Relaxed structures: Pd2AgSb

In Pd2AgSb, every Pd atom was replaced by Ni, Cu, In or Au. Each began in the structure of Pd2AgSb, and the atoms and the lattice relaxed within its symmetry.

Pd2AgSb (P4/mmm), relaxed in r2SCAN (our DFT code):
{"group": "P4/mmm", "cell": {"a": 4.631, "c": 3.22}, "sites": [["Ag", "1a", 0, 0, 0], ["Pd", "2e", 0, 0.5, 0.5], ["Sb", "1c", 0.5, 0.5, 0]]}

Pd2AgSb (P4/mmm), relaxed in PBEsol (our DFT code):
{"group": "P4/mmm", "cell": {"a": 4.499, "c": 3.307}, "sites": [["Ag", "1a", 0, 0, 0], ["Pd", "2e", 0, 0.5, 0.5], ["Sb", "1c", 0.5, 0.5, 0]]}

Pd2AgSb (P4/mmm), relaxed in BLYP (VASP):
{"group": "P4/mmm", "cell": {"a": 4.795, "c": 3.328}, "sites": [["Ag", "1a", 0, 0, 0], ["Pd", "2e", 0, 0.5, 0.5], ["Sb", "1c", 0.5, 0.5, 0]]}

Pd2AgSb (P4/mmm), relaxed in MS0 (VASP):
{"group": "P4/mmm", "cell": {"a": 4.482, "c": 3.335}, "sites": [["Ag", "1a", 0, 0, 0], ["Pd", "2e", 0, 0.5, 0.5], ["Sb", "1c", 0.5, 0.5, 0]]}

Pd2AgSb (P4/mmm), relaxed in HSE06 (our DFT code):
{"group": "P4/mmm", "cell": {"a": 4.627, "c": 3.213}, "sites": [["Ag", "1a", 0, 0, 0], ["Pd", "2e", 0, 0.5, 0.5], ["Sb", "1c", 0.5, 0.5, 0]]}

Pd2AgSb (P4/mmm), relaxed in LDA (SIESTA):
{"group": "P4/mmm", "cell": {"a": 4.462, "c": 3.306}, "sites": [["Ag", "1a", 0, 0, 0], ["Pd", "2e", 0, 0.5, 0.5], ["Sb", "1c", 0.5, 0.5, 0]]}

Ni2AgSb (P4/mmm), unstable to distortion according to a learned potential, relaxed in PBEsol (our DFT code):
{"group": "P4/mmm", "cell": {"a": 4.168, "c": 3.299}, "sites": [["Ag", "1a", 0, 0, 0], ["Ni", "2e", 0, 0.5, 0.5], ["Sb", "1c", 0.5, 0.5, 0]]}

Ni2AgSb (P4/mmm), unstable to distortion according to a learned potential, relaxed in MS0 (VASP):
{"group": "P4/mmm", "cell": {"a": 4.143, "c": 3.324}, "sites": [["Ag", "1a", 0, 0, 0], ["Ni", "2e", 0, 0.5, 0.5], ["Sb", "1c", 0.5, 0.5, 0]]}

Ni2AgSb (P4/mmm), unstable to distortion according to a learned potential, relaxed in HSE06 (our DFT code):
{"group": "P4/mmm", "cell": {"a": 4.214, "c": 3.276}, "sites": [["Ag", "1a", 0, 0, 0], ["Ni", "2e", 0, 0.5, 0.5], ["Sb", "1c", 0.5, 0.5, 0]]}

Ni2AgSb (P4/mmm), unstable to distortion according to a learned potential, relaxed in LDA (SIESTA):
{"group": "P4/mmm", "cell": {"a": 4.162, "c": 3.244}, "sites": [["Ag", "1a", 0, 0, 0], ["Ni", "2e", 0, 0.5, 0.5], ["Sb", "1c", 0.5, 0.5, 0]]}

Cu2AgSb (P4/mmm), unstable to distortion according to a learned potential, relaxed in PBEsol (our DFT code):
{"group": "P4/mmm", "cell": {"a": 4.09, "c": 3.748}, "sites": [["Ag", "1a", 0, 0, 0], ["Cu", "2e", 0, 0.5, 0.5], ["Sb", "1c", 0.5, 0.5, 0]]}

Cu2AgSb (P4/mmm), unstable to distortion according to a learned potential, relaxed in MS0 (VASP):
{"group": "P4/mmm", "cell": {"a": 4.074, "c": 3.741}, "sites": [["Ag", "1a", 0, 0, 0], ["Cu", "2e", 0, 0.5, 0.5], ["Sb", "1c", 0.5, 0.5, 0]]}

Cu2AgSb (P4/mmm), unstable to distortion according to a learned potential, relaxed in HSE06 (our DFT code):
{"group": "P4/mmm", "cell": {"a": 4.149, "c": 3.801}, "sites": [["Ag", "1a", 0, 0, 0], ["Cu", "2e", 0, 0.5, 0.5], ["Sb", "1c", 0.5, 0.5, 0]]}

Cu2AgSb (P4/mmm), unstable to distortion according to a learned potential, relaxed in LDA (SIESTA):
{"group": "P4/mmm", "cell": {"a": 4.07, "c": 3.692}, "sites": [["Ag", "1a", 0, 0, 0], ["Cu", "2e", 0, 0.5, 0.5], ["Sb", "1c", 0.5, 0.5, 0]]}

In2AgSb (P4/mmm), unstable to distortion according to a learned potential, relaxed in PBEsol (our DFT code):
{"group": "P4/mmm", "cell": {"a": 4.721, "c": 4.219}, "sites": [["Ag", "1a", 0, 0, 0], ["In", "2e", 0, 0.5, 0.5], ["Sb", "1c", 0.5, 0.5, 0]]}

In2AgSb (P4/mmm), unstable to distortion according to a learned potential, relaxed in MS0 (VASP):
{"group": "P4/mmm", "cell": {"a": 4.694, "c": 4.29}, "sites": [["Ag", "1a", 0, 0, 0], ["In", "2e", 0, 0.5, 0.5], ["Sb", "1c", 0.5, 0.5, 0]]}

In2AgSb (P4/mmm), unstable to distortion according to a learned potential, relaxed in HSE06 (our DFT code):
{"group": "P4/mmm", "cell": {"a": 4.844, "c": 4.211}, "sites": [["Ag", "1a", 0, 0, 0], ["In", "2e", 0, 0.5, 0.5], ["Sb", "1c", 0.5, 0.5, 0]]}

In2AgSb (P4/mmm), unstable to distortion according to a learned potential, relaxed in LDA (SIESTA):
{"group": "P4/mmm", "cell": {"a": 4.667, "c": 4.205}, "sites": [["Ag", "1a", 0, 0, 0], ["In", "2e", 0, 0.5, 0.5], ["Sb", "1c", 0.5, 0.5, 0]]}

Au2AgSb (P4/mmm), relaxed in PBEsol (our DFT code):
{"group": "P4/mmm", "cell": {"a": 4.248, "c": 4.157}, "sites": [["Ag", "1a", 0, 0, 0], ["Au", "2e", 0, 0.5, 0.5], ["Sb", "1c", 0.5, 0.5, 0]]}

Au2AgSb (P4/mmm), relaxed in BLYP (VASP):
{"group": "P4/mmm", "cell": {"a": 4.568, "c": 4.176}, "sites": [["Ag", "1a", 0, 0, 0], ["Au", "2e", 0, 0.5, 0.5], ["Sb", "1c", 0.5, 0.5, 0]]}

Au2AgSb (P4/mmm), relaxed in MS0 (VASP):
{"group": "P4/mmm", "cell": {"a": 4.261, "c": 4.11}, "sites": [["Ag", "1a", 0, 0, 0], ["Au", "2e", 0, 0.5, 0.5], ["Sb", "1c", 0.5, 0.5, 0]]}

Au2AgSb (P4/mmm), relaxed in HSE06 (our DFT code):
{"group": "P4/mmm", "cell": {"a": 4.274, "c": 4.246}, "sites": [["Ag", "1a", 0, 0, 0], ["Au", "2e", 0, 0.5, 0.5], ["Sb", "1c", 0.5, 0.5, 0]]}

Au2AgSb (P4/mmm), relaxed in LDA (SIESTA):
{"group": "P4/mmm", "cell": {"a": 4.219, "c": 4.136}, "sites": [["Ag", "1a", 0, 0, 0], ["Au", "2e", 0, 0.5, 0.5], ["Sb", "1c", 0.5, 0.5, 0]]}

Au2AgSb (P4/mmm), held on the lattice of Pd2AgSb, relaxed in r2SCAN (our DFT code):
{"group": "P4/mmm", "cell": {"a": 4.631, "c": 3.22}, "sites": [["Ag", "1a", 0, 0, 0], ["Au", "2e", 0, 0.5, 0.5], ["Sb", "1c", 0.5, 0.5, 0]]}

Au2AgSb (P4/mmm), held on the lattice of Pd2AgSb, relaxed in PBEsol (our DFT code):
{"group": "P4/mmm", "cell": {"a": 4.499, "c": 3.308}, "sites": [["Ag", "1a", 0, 0, 0], ["Au", "2e", 0, 0.5, 0.5], ["Sb", "1c", 0.5, 0.5, 0]]}

Au2AgSb (P4/mmm), held on the lattice of Pd2AgSb, relaxed in MS0 (VASP):
{"group": "P4/mmm", "cell": {"a": 4.482, "c": 3.335}, "sites": [["Ag", "1a", 0, 0, 0], ["Au", "2e", 0, 0.5, 0.5], ["Sb", "1c", 0.5, 0.5, 0]]}

Au2AgSb (P4/mmm), held on the lattice of Pd2AgSb, relaxed in HSE06 (our DFT code):
{"group": "P4/mmm", "cell": {"a": 4.627, "c": 3.213}, "sites": [["Ag", "1a", 0, 0, 0], ["Au", "2e", 0, 0.5, 0.5], ["Sb", "1c", 0.5, 0.5, 0]]}

Au2AgSb (P4/mmm), held on the lattice of Pd2AgSb, relaxed in LDA (SIESTA):
{"group": "P4/mmm", "cell": {"a": 4.462, "c": 3.305}, "sites": [["Ag", "1a", 0, 0, 0], ["Au", "2e", 0, 0.5, 0.5], ["Sb", "1c", 0.5, 0.5, 0]]}
